Trigonal FeCo2Ni4 from first principles

The starting structure is that of Ni (Fm-3m), with 1/7 of the Ni replaced by Fe and 2/7 of the Ni replaced by Co in one ordered arrangement.

How was it computed?
PBEsol: plane-wave DFT, gave the structure
MACE-MPA-0: machine-learned potential, relaxed for itself

Computing times, on virtual CPUs of a shared Intel Xeon (Granite Rapids) server
Method | k-points | One run
PBEsol | 16×16×16 | 80 s on 16 CPUs
MACE-MPA-0 | n/a | under 1 s on 1 CPU
One run is the wall time to compute the 7-atom cell from scratch, at fixed geometry with those k-points, plus any analysis of its bands, orbitals and charges, which differs between methods.

The density of states is a broadened average over interpolated bands, and can be 20% or more from the value at the Fermi level itself. Bulk FeCo2Ni4 was computed with parallel spins. At its relaxed geometry under PBEsol, the lower of two antiparallel starts ends about 15 meV per magnetic atom higher, and no other order was tried.

Where are the atoms?
The crystal is trigonal (R-3m). Its primitive cell in extended XYZ format, in Å:
7
Lattice="1.2258 2.1232 0 -1.2258 2.1232 0 0 -1.4155 14.1106" pbc="T T T"
Fe 0 1.415 7.055
Co 0 2.831 11.109
Co 0 0 3.002
Ni 0 1.415 13.097
Ni 0 0 9.094
Ni 0 2.831 5.016
Ni 0 1.415 1.014

What does the calculation predict?
Property | PBEsol | MACE-MPA-0
Formation energy (eV/atom) | 0.004 | 0.022
Spin moment per atom (μB) | 1.18 | n/a
Volume per atom (Å³) | 10.49 | 11.12
Bulk modulus (GPa) | n/a | 197
Density of states at E_F (states/eV per atom) | 1.08 | n/a

It has no band gap in PBEsol, and the states at the Fermi level are mainly Ni d and Co d.

What is known of its stability?
At 0 K, MACE-MPA-0 finds no imaginary vibration at the zone centre.